Relaxed structures: Bi5SbSeTe8

Biaxial strain was applied to a sheet of Bi5SbSeTe8 in its plane. Positive strain is tensile. Only the atoms relaxed in the strained cells.

A sheet of Bi5SbSeTe8, relaxed in r2SCAN (VASP):
15
Lattice="11.5288 0.003 0 -0.8228 4.2744 0 0 0 20.4742" pbc="T T F"
Te 0.77 2.365 6.479
Te 8.225 3.8 6.5
Te 5.032 0.969 6.57
Bi 2.479 0.477 8.175
Bi 9.855 1.897 8.24
Bi 5.819 3.337 8.335
Te 3.272 2.846 10.248
Te 0.028 0.005 10.263
Se 7.409 1.426 10.263
Bi 8.188 3.793 12.147
Bi 4.97 0.957 12.255
Sb 0.8 2.37 12.268
Te 2.433 0.468 13.923
Te 9.884 1.903 13.876
Te 5.778 3.329 14

A sheet of Bi5SbSeTe8, relaxed in PBEsol (VASP):
15
Lattice="11.379 0.0033 0 -0.812 4.2182 0 0 0 20.4742" pbc="T T F"
Te 0.743 2.33 6.493
Te 8.114 3.749 6.522
Te 4.979 0.959 6.585
Bi 2.446 0.471 8.184
Bi 9.716 1.87 8.282
Bi 5.746 3.293 8.368
Te 3.214 2.806 10.249
Te 0.04 0.008 10.266
Se 7.314 1.408 10.258
Bi 8.081 3.743 12.127
Bi 4.912 0.946 12.223
Sb 0.797 2.341 12.238
Te 2.41 0.464 13.901
Te 9.75 1.877 13.861
Te 5.706 3.286 13.985

A sheet of Bi5SbSeTe8, relaxed in MS2 (VASP):
15
Lattice="11.3885 0.0036 0 -0.8126 4.221 0 0 0 20.4742" pbc="T T F"
Te 0.75 2.333 6.504
Te 8.123 3.752 6.525
Te 4.975 0.958 6.588
Bi 2.448 0.471 8.198
Bi 9.73 1.873 8.279
Bi 5.747 3.295 8.36
Te 0.036 0.007 10.266
Se 7.319 1.409 10.261
Te 3.221 2.809 10.251
Bi 8.09 3.746 12.13
Bi 4.914 0.946 12.224
Sb 0.797 2.342 12.233
Te 2.404 0.463 13.889
Te 9.769 1.88 13.854
Te 5.709 3.288 13.981

A sheet of Bi5SbSeTe8, -2% biaxial strain in its plane, relaxed in r2SCAN (VASP):
15
Lattice="11.2985 0.003 0 -0.8064 4.1888 0 0 0 20.4742" pbc="T T F"
Te 0.761 2.319 6.404
Te 8.062 3.724 6.418
Te 4.93 0.949 6.497
Bi 2.433 0.468 8.14
Bi 9.658 1.859 8.199
Bi 5.703 3.27 8.303
Te 0.023 0.004 10.268
Se 7.262 1.398 10.257
Te 3.21 2.79 10.251
Bi 8.02 3.716 12.176
Bi 4.872 0.938 12.298
Sb 0.783 2.323 12.305
Te 9.681 1.864 13.945
Te 2.383 0.459 13.996
Te 5.662 3.262 14.085

A sheet of Bi5SbSeTe8, -2% biaxial strain in its plane, relaxed in PBEsol (VASP):
15
Lattice="11.1503 0.0025 0 -0.7959 4.1347 0 0 0 20.4742" pbc="T T F"
Te 0.735 2.285 6.416
Te 7.954 3.675 6.438
Te 4.879 0.939 6.508
Bi 2.401 0.462 8.148
Bi 9.522 1.833 8.24
Bi 5.632 3.228 8.332
Te 0.036 0.007 10.269
Se 7.166 1.38 10.252
Te 3.154 2.751 10.253
Bi 7.911 3.667 12.159
Bi 4.815 0.927 12.267
Sb 0.778 2.294 12.278
Te 9.547 1.838 13.933
Te 2.36 0.454 13.978
Te 5.59 3.22 14.073

A sheet of Bi5SbSeTe8, -2% biaxial strain in its plane, relaxed in MS2 (VASP):
15
Lattice="11.1601 0.0035 0 -0.7963 4.1365 0 0 0 20.4742" pbc="T T F"
Te 0.741 2.288 6.426
Te 7.963 3.678 6.439
Te 4.874 0.938 6.511
Bi 2.402 0.462 8.161
Bi 9.535 1.835 8.235
Bi 5.633 3.229 8.323
Te 0.031 0.006 10.269
Se 7.172 1.381 10.255
Te 3.162 2.754 10.254
Bi 7.921 3.67 12.163
Bi 4.819 0.928 12.27
Sb 0.778 2.295 12.272
Te 9.567 1.842 13.927
Te 2.354 0.453 13.966
Te 5.594 3.222 14.072

A sheet of Bi5SbSeTe8, -1% biaxial strain in its plane, relaxed in r2SCAN (VASP):
15
Lattice="11.4137 0.003 0 -0.8146 4.2315 0 0 0 20.4742" pbc="T T F"
Te 0.765 2.341 6.441
Te 4.981 0.959 6.533
Te 8.144 3.762 6.46
Bi 2.456 0.473 8.156
Bi 9.756 1.878 8.221
Bi 5.761 3.303 8.319
Te 3.24 2.818 10.249
Te 0.026 0.005 10.266
Se 7.336 1.412 10.26
Bi 8.104 3.754 12.162
Bi 4.921 0.947 12.275
Sb 0.792 2.347 12.287
Te 9.783 1.883 13.911
Te 2.408 0.464 13.96
Te 5.72 3.295 14.042

A sheet of Bi5SbSeTe8, -1% biaxial strain in its plane, relaxed in PBEsol (VASP):
15
Lattice="11.2641 0.0026 0 -0.8041 4.1769 0 0 0 20.4742" pbc="T T F"
Te 4.93 0.949 6.547
Te 0.739 2.308 6.454
Te 8.034 3.712 6.481
Bi 2.423 0.466 8.165
Bi 9.619 1.852 8.261
Bi 5.689 3.261 8.351
Te 0.038 0.007 10.268
Se 7.24 1.394 10.255
Te 3.183 2.779 10.251
Bi 7.995 3.705 12.143
Bi 4.862 0.936 12.243
Sb 0.787 2.317 12.259
Te 2.385 0.459 13.94
Te 9.647 1.857 13.898
Te 5.647 3.253 14.027

A sheet of Bi5SbSeTe8, -1% biaxial strain in its plane, relaxed in MS2 (VASP):
15
Lattice="11.274 0.0035 0 -0.8044 4.1787 0 0 0 20.4742" pbc="T T F"
Te 4.924 0.948 6.548
Te 0.745 2.31 6.464
Te 8.044 3.715 6.482
Bi 2.424 0.467 8.178
Bi 9.632 1.854 8.258
Bi 5.69 3.262 8.34
Te 0.034 0.007 10.268
Se 7.245 1.395 10.257
Te 3.191 2.781 10.253
Bi 8.006 3.708 12.147
Bi 4.866 0.937 12.247
Sb 0.788 2.318 12.254
Te 2.379 0.458 13.929
Te 9.668 1.861 13.892
Te 5.651 3.255 14.027

A sheet of Bi5SbSeTe8, +1% biaxial strain in its plane, relaxed in r2SCAN (VASP):
15
Lattice="11.6443 0.0031 0 -0.831 4.317 0 0 0 20.4742" pbc="T T F"
Te 0.774 2.388 6.516
Te 8.306 3.837 6.541
Te 5.084 0.979 6.607
Bi 2.502 0.482 8.192
Bi 9.954 1.916 8.261
Bi 5.877 3.37 8.353
Te 3.301 2.874 10.246
Te 0.031 0.006 10.261
Se 7.484 1.441 10.267
Bi 8.273 3.831 12.132
Bi 5.019 0.966 12.233
Sb 0.809 2.394 12.25
Te 9.985 1.922 13.842
Te 2.458 0.473 13.887
Te 5.837 3.362 13.957

A sheet of Bi5SbSeTe8, +1% biaxial strain in its plane, relaxed in PBEsol (VASP):
15
Lattice="11.4917 0.0026 0 -0.8203 4.2613 0 0 0 20.4742" pbc="T T F"
Te 0.748 2.354 6.532
Te 5.03 0.968 6.623
Te 8.193 3.787 6.565
Bi 2.469 0.475 8.203
Bi 9.812 1.889 8.304
Bi 5.803 3.327 8.387
Te 3.244 2.834 10.248
Te 0.042 0.008 10.264
Se 7.387 1.422 10.261
Bi 8.163 3.781 12.111
Bi 4.959 0.955 12.201
Sb 0.806 2.365 12.216
Te 9.848 1.896 13.825
Te 2.434 0.469 13.863
Te 5.762 3.319 13.94

A sheet of Bi5SbSeTe8, +1% biaxial strain in its plane, relaxed in MS2 (VASP):
15
Lattice="11.5018 0.0036 0 -0.8207 4.2631 0 0 0 20.4742" pbc="T T F"
Te 0.754 2.356 6.542
Te 5.026 0.967 6.626
Te 8.203 3.79 6.567
Bi 2.471 0.476 8.216
Bi 9.827 1.892 8.3
Bi 5.804 3.328 8.378
Te 3.251 2.836 10.25
Te 0.039 0.007 10.264
Se 7.392 1.423 10.263
Bi 8.173 3.784 12.113
Bi 4.961 0.955 12.203
Sb 0.805 2.366 12.213
Te 9.867 1.899 13.818
Te 2.428 0.467 13.852
Te 5.766 3.321 13.937

A sheet of Bi5SbSeTe8, +2% biaxial strain in its plane, relaxed in r2SCAN (VASP):
15
Lattice="11.7596 0.0031 0 -0.8393 4.3597 0 0 0 20.4742" pbc="T T F"
Te 5.135 0.989 6.644
Te 0.779 2.411 6.553
Te 8.387 3.875 6.582
Bi 2.525 0.486 8.211
Bi 10.054 1.935 8.28
Bi 5.935 3.403 8.368
Te 3.33 2.902 10.245
Te 0.033 0.006 10.259
Se 7.557 1.455 10.27
Bi 8.356 3.869 12.117
Bi 5.068 0.976 12.211
Sb 0.819 2.418 12.231
Te 2.484 0.478 13.85
Te 10.084 1.941 13.807
Te 5.895 3.395 13.914

A sheet of Bi5SbSeTe8, +2% biaxial strain in its plane, relaxed in PBEsol (VASP):
15
Lattice="11.6055 0.0026 0 -0.8284 4.3035 0 0 0 20.4742" pbc="T T F"
Te 0.752 2.376 6.572
Te 8.273 3.824 6.607
Te 5.081 0.978 6.663
Bi 2.492 0.48 8.224
Bi 9.908 1.907 8.325
Bi 5.859 3.359 8.406
Te 3.273 2.861 10.247
Te 0.045 0.009 10.262
Se 7.46 1.436 10.263
Bi 8.246 3.819 12.093
Bi 5.008 0.964 12.177
Sb 0.816 2.389 12.196
Te 2.461 0.474 13.824
Te 9.947 1.915 13.787
Te 5.819 3.352 13.896

A sheet of Bi5SbSeTe8, +2% biaxial strain in its plane, relaxed in MS2 (VASP):
15
Lattice="11.6156 0.0036 0 -0.8288 4.3053 0 0 0 20.4742" pbc="T T F"
Te 0.758 2.378 6.58
Te 8.283 3.827 6.61
Te 5.077 0.977 6.665
Bi 2.493 0.48 8.234
Bi 9.925 1.911 8.321
Bi 5.861 3.361 8.397
Te 3.28 2.864 10.247
Te 0.041 0.008 10.263
Se 7.465 1.437 10.267
Bi 8.256 3.822 12.096
Bi 5.009 0.964 12.18
Sb 0.814 2.389 12.194
Te 2.454 0.472 13.814
Te 9.966 1.919 13.781
Te 5.823 3.353 13.893
